Relaxed structures: BaYAs

In BaYAs, a fraction x of the As atoms was replaced by Sb. Every composition used one cell of 12 atoms with 4 of these sites, and the atoms and the lattice relaxed.

Ba4Y4SbAs3 (Amm2), relaxed in PBEsol (VASP):
{"group": "Amm2", "cell": {"a": 6.571, "b": 6.567, "c": 17.212}, "sites": [["As", "2a", 0, 0, 0.614], ["As", "2b", 0.5, 0, 0.1165], ["As", "2b", 0.5, 0, 0.8867], ["Ba", "2a", 0, 0, 0.1745], ["Ba", "2a", 0, 0, 0.8178], ["Ba", "2b", 0.5, 0, 0.3179], ["Ba", "2b", 0.5, 0, 0.6822], ["Sb", "2a", 0, 0, 0.3791], ["Y", "8f", 0.2545, 0.2474, 0.0028]]}

Ba2Y2SbAs (Cmcm), relaxed in PBEsol (VASP):
{"group": "Cmcm", "cell": {"a": 6.627, "b": 17.431, "c": 6.682}, "sites": [["As", "4c", 0, 0.1387, 0.25], ["Ba", "4c", 0, 0.0669, 0.75], ["Ba", "4c", 0, 0.425, 0.75], ["Sb", "4c", 0, 0.3722, 0.25], ["Y", "8d", 0.25, 0.25, 0]]}

Ba4Y4Sb3As (Amm2), relaxed in PBEsol (VASP):
{"group": "Amm2", "cell": {"a": 6.731, "b": 6.725, "c": 17.633}, "sites": [["As", "2a", 0, 0, 0.3879], ["Ba", "2a", 0, 0, 0.1829], ["Ba", "2a", 0, 0, 0.8238], ["Ba", "2b", 0.5, 0, 0.3233], ["Ba", "2b", 0.5, 0, 0.6763], ["Sb", "2a", 0, 0, 0.6202], ["Sb", "2b", 0.5, 0, 0.1174], ["Sb", "2b", 0.5, 0, 0.8795], ["Y", "8f", 0.2456, 0.2467, 0.4972]]}
